Relaxed structures: MnFeRh4Al2

One point defect at a time was put into MnFeRh4Al2: Al vacancy (site 1 of 2); Mn-on-Al antisite (site 2 of 2); Rh vacancy. The perfect cell has 32 atoms. Its lattice was held, and the atoms relaxed.

MnFeRh4Al2 (P4/mmm), spin-polarized, relaxed in PBEsol:
{"group": "P4/mmm", "cell": {"a": 4.212, "c": 5.954}, "sites": [["Al", "1b", 0, 0, 0.5], ["Al", "1c", 0.5, 0.5, 0], ["Fe", "1d", 0.5, 0.5, 0.5], ["Mn", "1a", 0, 0, 0], ["Rh", "4i", 0, 0.5, 0.2534]]}

A neutral Al vacancy (site 1 of 2) in MnFeRh4Al2 (P4/mmm), 32-atom cell, spin-polarized, relaxed in PBEsol:
{"group": "I4/mmm", "cell": {"a": 8.423, "c": 11.908}, "sites": [["Al", "2a", 0, 0, 0], ["Al", "4c", 0, 0.5, 0], ["Al", "8f", 0.25, 0.25, 0.25], ["Fe", "8h", 0.2472, 0.2472, 0.5], ["Mn", "4d", 0, 0.5, 0.25], ["Mn", "4e", 0, 0, 0.2525], ["Rh", "16n", 0, 0.2469, 0.3777], ["Rh", "16n", 0, 0.2498, 0.1239]]}

A neutral Mn-on-Al antisite (site 2 of 2) in MnFeRh4Al2 (P4/mmm), 32-atom cell, spin-polarized, relaxed in PBEsol:
{"group": "I4/mmm", "cell": {"a": 8.423, "c": 11.908}, "sites": [["Al", "2b", 0, 0, 0.5], ["Al", "4c", 0, 0.5, 0], ["Al", "8f", 0.25, 0.25, 0.25], ["Fe", "4d", 0, 0.5, 0.25], ["Fe", "4e", 0, 0, 0.2496], ["Mn", "2a", 0, 0, 0], ["Mn", "8h", 0.2499, 0.2499, 0], ["Rh", "16n", 0, 0.25, 0.3732], ["Rh", "16n", 0, 0.2507, 0.1269]]}

A neutral Rh vacancy in MnFeRh4Al2 (P4/mmm), 32-atom cell, spin-polarized, relaxed in PBEsol:
{"group": "Imm2", "cell": {"a": 8.423, "b": 8.423, "c": 11.908}, "sites": [["Al", "4c", 0.2415, 0.5, 0.0042], ["Al", "4c", 0.248, 0, 0.9988], ["Al", "4d", 0, 0.2483, 0.7506], ["Al", "4d", 0, 0.2575, 0.2462], ["Fe", "4d", 0, 0.2497, 0.5003], ["Fe", "4d", 0, 0.258, 0.0042], ["Mn", "4c", 0.239, 0.5, 0.2448], ["Mn", "4c", 0.2493, 0, 0.2508], ["Rh", "2a", 0, 0, 0.1242], ["Rh", "2a", 0, 0, 0.3764], ["Rh", "2a", 0, 0, 0.6232], ["Rh", "2a", 0, 0, 0.8761], ["Rh", "2b", 0, 0.5, 0.3795], ["Rh", "2b", 0, 0.5, 0.6248], ["Rh", "2b", 0, 0.5, 0.8761], ["Rh", "8e", 0.249, 0.2526, 0.6231], ["Rh", "8e", 0.2493, 0.2497, 0.376]]}
